Computed properties of TiNbVN3 (Cm)

TiNbVN3 was derived from TaNbVN3 (Cm; itself made from NbN by substitution) by replacing Ta by Ti.

How was it computed?
The geometry is from r2SCAN (500 eV cutoff) under symmetry constraints. Values from PBEsol follow a separate relaxation.

Computing times, on virtual CPUs of a shared AMD EPYC server
Method | k-points | One run
r2SCAN | 14×14×7 | 2.6 min on 1 CPU
PBEsol | 14×14×7 | 94 s on 1 CPU
r2SCAN+SOC | 14×14×7 | 2.5 min on 2 CPUs
HSE06 | 11×11×6 | 88 s on 4 CPUs
HSE12s | 11×11×6 | 1.9 min on 4 CPUs
PBEsol+DMFT (w2dynamics) | 12×12×6 | not given
One run is the wall time to compute the 6-atom cell from scratch, at fixed geometry with those k-points, plus any analysis of its bands, orbitals and charges, which differs between methods. DMFT's k-points and times are for primitive cells, which can have fewer atoms, and one run covers its bands and all the iterations of its loop.

The plasma energy is the unscreened one, from the bands' slopes on the Fermi surface, which was sampled on a fine grid of its own, and not on the k-mesh. It is not the plasmon's energy, which is shifted by transitions between bands. Among metals that have been measured, Drude fits to optical data mostly come within 10% of such values for simple and noble metals. They are up to about 40% lower for transition metals and their compounds, and lower still for strongly correlated ones. The mean over directions is a root mean square. The resistivity is only the part that phonons cause in a perfect, ordered crystal, by the Boltzmann equation with harmonic phonons and no thermal expansion. In tests, half of 74 compounds measured 1.1 to 2 times r2SCAN's value, or 1.2 to 2.1 times PBEsol's, in part from their defects. A quarter measured more, carbides often several times as much, and a few about a third less than was computed. The mean over directions is the inverse of the mean conductivity, and is near a polycrystal's value.

What does the calculation predict?
Property | Method and value
Formation energy (eV/atom) | r2SCAN gives −1.381, PBEsol gives −1.390
Volume per atom (Å³) | r2SCAN gives 9.72, PBEsol gives 9.53
Resistivity from phonons at 300 K (mean over directions), in μΩ cm | r2SCAN gives 47.2, PBEsol gives 32.6
Drude plasma energy (mean over directions), in eV | r2SCAN gives 2.97, PBEsol gives 3.01

It has no band gap in r2SCAN, and the states at the Fermi level are mainly V d and Ti d. It has none in HSE06 or HSE12s either. Dynamical mean-field theory (PBEsol+DMFT in w2dynamics; U = 3.1 eV and J = 0.48 eV on Nb d; U = 4.6 eV and J = 0.57 eV on Ti d; U = 5.8 eV and J = 0.64 eV on V d; a static U of 6 eV on N p) describes the paramagnet at 600 K. Such results depend on U and J, and some true Mott insulators stay metals. The paramagnet is a Fermi liquid. It has a mass enhancement of 1.3 and no large unscreened d moment.

What is known of its stability?
At 0 K, r2SCAN finds no imaginary vibration in a supercell of 300 atoms.

Where are the atoms?
The crystal is monoclinic (Cm). Its primitive cell in POSCAR format:
TiNbVN3
1.0
3.6922 -1.4344 -0.0396
3.6922 1.4344 -0.0396
-1.248 0 5.5193
N V Nb Ti
3 1 1 1
Direct
0.5525 0.5525 0.8809
0.8886 0.8886 0.2251
0.2256 0.2256 0.5614
0.9466 0.9466 0.6163
0.6104 0.6104 0.2815
0.2763 0.2763 0.9348